Relaxed structures: PtGe

Films of PtGe with (010) faces were cut to different thicknesses. Each has the bulk's composition, and bare surfaces. The in-plane lattice was held at the bulk's, and all atoms relaxed.

The (010) surface of PtGe (Pnma), 3.7 Å film, relaxed in PBE (GPAW):
8
Lattice="6.1816 0 0 0 5.8226 0 0 0 14.8728" pbc="T T F"
Ge 0 1.455 6.004
Ge 3.091 4.366 6.004
Pt 1.546 0 7.436
Pt 4.636 0 7.436
Pt 1.545 2.911 7.436
Pt 4.637 2.911 7.436
Ge 3.091 1.456 8.869
Ge 0 4.367 8.869

The (010) surface of PtGe (Pnma), 5.6 Å film, relaxed in PBE (GPAW):
12
Lattice="6.1816 0 0 0 5.8226 0 0 0 16.7457" pbc="T T F"
Ge 5.746 1.811 6.481
Ge 3.527 4.723 6.481
Pt 1.833 2.868 6.699
Pt 1.258 5.78 6.699
Pt 4.9 0.049 8.373
Ge 2.616 1.159 8.373
Pt 4.373 2.96 8.373
Ge 0.474 4.071 8.373
Pt 1.833 2.868 10.046
Pt 1.258 5.78 10.046
Ge 5.746 1.811 10.265
Ge 3.527 4.723 10.265

The (010) surface of PtGe (Pnma), 7.5 Å film, relaxed in PBE (GPAW):
16
Lattice="6.1816 0 0 0 5.8226 0 0 0 18.6185" pbc="T T F"
Ge 5.762 1.851 6.404
Ge 3.51 4.762 6.404
Pt 1.837 2.861 6.763
Pt 1.253 5.772 6.763
Pt 4.928 0.056 8.249
Pt 4.345 2.967 8.249
Ge 2.581 1.145 8.459
Ge 0.51 4.056 8.459
Ge 5.671 1.766 10.159
Ge 3.601 4.678 10.159
Pt 1.837 2.856 10.369
Pt 1.254 5.767 10.369
Pt 4.928 0.05 11.855
Pt 4.344 2.962 11.855
Ge 2.671 1.061 12.215
Ge 0.42 3.972 12.215
